Relaxed structures: AgHg2InS4

In AgHg2InS4, a fraction x of the S atoms was replaced by Se. Every composition used one cell of 8 atoms with 4 of these sites, and the atoms and the lattice relaxed.

AgHg2InS4 (I-42m), relaxed in BEEF-vdW (VASP):
{"group": "I-42m", "cell": {"a": 6.032, "c": 11.816}, "sites": [["Ag", "2a", 0, 0, 0], ["Hg", "4d", 0, 0.5, 0.25], ["In", "2b", 0, 0, 0.5], ["S", "8i", 0.2437, 0.2437, 0.6201]]}

AgHg2InSeS3 (Cm), relaxed in r2SCAN+SOC (our DFT code):
{"group": "Cm", "cell": {"a": 8.43, "b": 8.426, "c": 7.19, "beta": 125.59}, "sites": [["Ag", "2a", 0.0119, 0, 0.9826], ["Hg", "4b", 0.4962, 0.2466, 0.5068], ["In", "2a", 0.4955, 0, 0.0004], ["S", "2a", 0.3803, 0, 0.2493], ["S", "4b", 0.3734, 0.2432, 0.7578], ["Se", "2a", 0.3731, 0.5, 0.2386]]}

AgHg2InSeS3 (Cm), relaxed in HSE06 (VASP):
{"group": "Cm", "cell": {"a": 8.461, "b": 8.461, "c": 7.212, "beta": 125.6}, "sites": [["Ag", "2a", 0.0084, 0, 0.9872], ["Hg", "4b", 0.4992, 0.2454, 0.5063], ["In", "2a", 0.4934, 0, 0.9982], ["S", "2a", 0.3799, 0, 0.2468], ["S", "4b", 0.3752, 0.2417, 0.7572], ["Se", "2a", 0.3694, 0.5, 0.2407]]}

AgHg2InSe2S2 (Fmm2), relaxed in BEEF-vdW (VASP):
{"group": "Fmm2", "cell": {"a": 8.713, "b": 8.717, "c": 12.131}, "sites": [["Ag", "4a", 0, 0, 0.9839], ["Hg", "8b", 0.25, 0.25, 0.2564], ["In", "4a", 0, 0, 0.4996], ["S", "8c", 0, 0.2397, 0.3808], ["Se", "8d", 0.2482, 0, 0.121]]}

AgHg2InSe2S2 (Fmm2), relaxed in r2SCAN+SOC (our DFT code):
{"group": "Fmm2", "cell": {"a": 8.502, "b": 8.522, "c": 11.846}, "sites": [["Ag", "4a", 0, 0, 0.9834], ["Hg", "8b", 0.25, 0.25, 0.2567], ["In", "4a", 0, 0, 0.5], ["S", "8c", 0, 0.2407, 0.3791], ["Se", "8d", 0.2471, 0, 0.1225]]}

AgHg2InSe2S2 (Fmm2), relaxed in HSE06 (VASP):
{"group": "Fmm2", "cell": {"a": 8.532, "b": 8.553, "c": 11.881}, "sites": [["Ag", "4a", 0, 0, 0.9876], ["Hg", "8b", 0.25, 0.25, 0.2562], ["In", "4a", 0, 0, 0.498], ["S", "8c", 0, 0.2401, 0.3787], ["Se", "8d", 0.2494, 0, 0.6223]]}

AgHg2InSe2S2 (Fmm2), relaxed in LDA (CP2K):
{"group": "Fmm2", "cell": {"a": 8.356, "b": 8.361, "c": 11.741}, "sites": [["Ag", "4a", 0, 0, 0.0152], ["Hg", "8b", 0.25, 0.25, 0.2432], ["In", "4a", 0, 0, 0.5001], ["S", "8d", 0.2451, 0, 0.6205], ["Se", "8c", 0, 0.2434, 0.8786]]}

AgHg2InSe3S (Cm), relaxed in r2SCAN+SOC (our DFT code):
{"group": "Cm", "cell": {"a": 8.62, "b": 8.597, "c": 7.339, "beta": 125.45}, "sites": [["Ag", "2a", 0.0281, 0, 0.0149], ["Hg", "4b", 0.4897, 0.2466, 0.4934], ["In", "2a", 0.4959, 0, 0.0007], ["S", "2a", 0.3848, 0, 0.2487], ["Se", "2a", 0.3675, 0.5, 0.2366], ["Se", "4b", 0.3721, 0.2504, 0.7561]]}

AgHg2InSe3S (Cm), relaxed in HSE06 (VASP):
{"group": "Cm", "cell": {"a": 8.643, "b": 8.618, "c": 7.368, "beta": 125.4}, "sites": [["Ag", "2a", 0.0232, 0, 0.0121], ["Hg", "4b", 0.4922, 0.246, 0.494], ["In", "2a", 0.4957, 0, 0.0022], ["S", "2a", 0.3842, 0, 0.2473], ["Se", "2a", 0.3653, 0.5, 0.2384], ["Se", "4b", 0.3736, 0.2477, 0.7561]]}

AgHg2InSe4 (I-42m), relaxed in r2SCAN+SOC (our DFT code):
{"group": "I-42m", "cell": {"a": 6.154, "c": 12.099}, "sites": [["Ag", "2a", 0, 0, 0], ["Hg", "4d", 0, 0.5, 0.25], ["In", "2b", 0, 0, 0.5], ["Se", "8i", 0.2477, 0.2477, 0.6219]]}
